Orthorhombic YGe2NbO6 from first principles

The starting structure is that of PbZrO3 (Amm2), with Pb replaced by Ge and Zr replaced by equal parts of Y and Nb in one ordered arrangement.

The geometry is from HSE06 (420 eV cutoff) under symmetry constraints. Values from r2SCAN and the machine-learned potential SevenNet-l3i5+D3(BJ) follow a separate relaxation.

Computing times, on virtual CPUs of a shared AMD EPYC server
Method | k-points | One run
HSE06 | 4×6×6 | 2.4 min on 2 CPUs
r2SCAN | 4×6×6 | 53 s on 1 CPU
r2SCAN+D3(BJ)-ATM | 4×6×6 | 45 s on 1 CPU
HISS | 2×4×4 | 72 s on 1 CPU
SevenNet-l3i5+D3(BJ) | n/a | under 1 s on 1 CPU
One run is the wall time to compute the 10-atom cell from scratch, at fixed geometry with those k-points, plus any analysis of its bands, orbitals and charges, which differs between methods.

Band gap (eV): HSE06 gives 4.07, r2SCAN gives 3.40
Formation energy (eV/atom): HSE06 gives −2.248, r2SCAN gives −2.366, SevenNet-l3i5+D3(BJ) gives −2.169
Volume per atom (Å³): HSE06 gives 15.18, r2SCAN gives 15.01, SevenNet-l3i5+D3(BJ) gives 15.55
Harmonic-mean electron mass (m_e): r2SCAN gives 0.678
Harmonic-mean hole mass (m_e): r2SCAN gives 1.01
Highest TO phonon at Γ (cm⁻¹): SevenNet-l3i5+D3(BJ) gives 762

In HSE06 the gap is indirect.

At 0 K, PBEsol in a DFT program finds almost no stiffness against one strain.

The crystal is orthorhombic (Amm2). Its primitive cell in JSON:
{"lattice_angstrom": [[7.9152, 0.0, 0.0], [0.0, 3.1428, 3.0501], [0.0, -3.1428, 3.0501]], "species": ["O", "O", "O", "O", "O", "O", "Ge", "Ge", "Y", "Nb"], "fractional": [[0.0, 0.0961, 0.5438], [0.0, 0.5438, 0.0961], [0.7603, 0.6031, 0.6031], [0.5, 0.9989, 0.6116], [0.5, 0.6116, 0.9989], [0.2397, 0.6031, 0.6031], [0.6933, 0.8955, 0.8955], [0.3067, 0.8955, 0.8955], [0.5, 0.4682, 0.4682], [0.0, 0.4982, 0.4982]]}